Relaxed structures: MnFe4Ni3

In MnFe4Ni3, every Ni atom was replaced by Co or Pt. Each began in the structure of MnFe4Ni3, and the atoms and the lattice relaxed within its symmetry.

MnFe4Pt3 (Pmm2), spin-polarized, not the ground state, relaxed in HSEsol (doubtful):
{"group": "Pmm2", "cell": {"a": 2.785, "b": 8.871, "c": 4.475}, "sites": [["Fe", "1a", 0, 0, 0.463], ["Fe", "1d", 0.5, 0.5, 0.0909], ["Fe", "2h", 0.5, 0.2466, 0.4716], ["Mn", "1c", 0.5, 0, 0.9631], ["Pt", "1b", 0, 0.5, 0.5921], ["Pt", "2g", 0, 0.248, 0.9739]]}

MnFe4Pt3 (Pmm2), held on the lattice of MnFe4Ni3, spin-polarized, relaxed in PBEsol (doubtful):
{"group": "Pmm2", "cell": {"a": 2.446, "b": 8.025, "c": 4.328}, "sites": [["Fe", "1a", 0, 0, 0.3491], ["Fe", "1d", 0.5, 0.5, 0.1655], ["Fe", "2h", 0.5, 0.2341, 0.504], ["Mn", "1c", 0.5, 0, 0.8079], ["Pt", "1b", 0, 0.5, 0.6498], ["Pt", "2g", 0, 0.2399, 0.0098]]}

MnFe4Pt3 (Pmm2), held on the lattice of MnFe4Ni3, spin-polarized, relaxed in HSE06 (doubtful):
{"group": "Pmm2", "cell": {"a": 2.76, "b": 8.416, "c": 4.297}, "sites": [["Fe", "1a", 0, 0, 0.4669], ["Fe", "1d", 0.5, 0.5, 0.0876], ["Fe", "2h", 0.5, 0.2394, 0.4738], ["Mn", "1c", 0.5, 0, 0.9669], ["Pt", "1b", 0, 0.5, 0.5816], ["Pt", "2g", 0, 0.2481, 0.9747]]}
